Relaxed structures: SnPS3

The amount of Tl in a sheet of SnPS3 was varied, by putting it in place of one Sn atom in cells of 30 and 20 atoms. In each cell the atoms and the in-plane lattice relaxed.

A sheet of SnPS3, relaxed in PBEsol (VASP):
10
Lattice="6.5147 0 0 -3.2573 5.6419 0 0 0 16.3653" pbc="T T F"
S -0.544 1.877 6.525
S 1.904 4.232 6.525
S -1.359 5.175 6.525
P 0 3.761 7.076
Sn 3.257 1.881 7.741
Sn 0 0 8.624
P 0 3.761 9.289
S 3.802 0.003 9.841
S 1.359 2.348 9.841
S 4.611 3.291 9.841

Tl substituting for Sn in a sheet of SnPS3, 16.7% Tl, spin-polarized, relaxed in PBEsol (VASP):
30
Lattice="-9.9396 5.7386 0 0 -11.4772 0 0 0 16.3653" pbc="T T F"
S -0.819 -8.952 6.327
S -7.343 -6.292 6.327
S -1.778 -1.972 6.327
S -4.463 -8.041 6.447
S -0.744 -5.583 6.447
S -4.732 -3.591 6.447
S -7.823 -1.626 6.706
S -4.62 -0.223 6.706
S -7.436 1.849 6.706
P -3.621 -1.973 7.074
P -9.838 -1.616 7.074
P -6.42 3.589 7.074
Sn -3.313 -5.739 7.801
Sn -6.842 -3.941 8.161
Tl 0 0 8.212
Sn -3.105 1.784 8.161
Sn -9.932 2.158 8.161
Sn -6.626 0 8.615
P -6.314 -7.709 9.289
P -0.107 -7.352 9.289
P -3.519 -2.155 9.289
S -2.123 -7.413 9.656
S -5.359 -5.932 9.656
S -2.458 -3.871 9.656
S -5.469 -2.349 9.916
S -9.239 0.172 9.916
S -5.171 2.177 9.916
S -9.098 -3.193 10.041
S -2.626 -0.544 10.041
S -8.156 3.736 10.041

Tl substituting for Sn in a sheet of SnPS3, 25% Tl, spin-polarized, relaxed in PBEsol (VASP):
20
Lattice="0.2008 11.4799 0 -6.4142 -0.1143 0 0 0 16.3653" pbc="T T F"
S -0.462 2.199 6.295
S -4.235 4.156 6.47
S -1.017 5.533 6.504
S -4.379 10.891 6.48
S -3.869 7.537 6.581
S -1.238 9.728 6.564
P -6.198 3.828 6.969
P -3.182 9.412 7.097
Sn -3.113 1.735 7.694
Sn 0.065 7.734 7.907
Sn -3.067 5.597 8.583
Tl -0.036 0.161 8.922
P -6.212 3.771 9.193
P -3.185 9.43 9.33
S -1.679 3.285 9.699
S -4.792 2.47 9.805
S -5.756 5.669 9.809
S -1.827 7.997 9.881
S -5.066 8.885 9.92
S -2.753 11.289 9.948
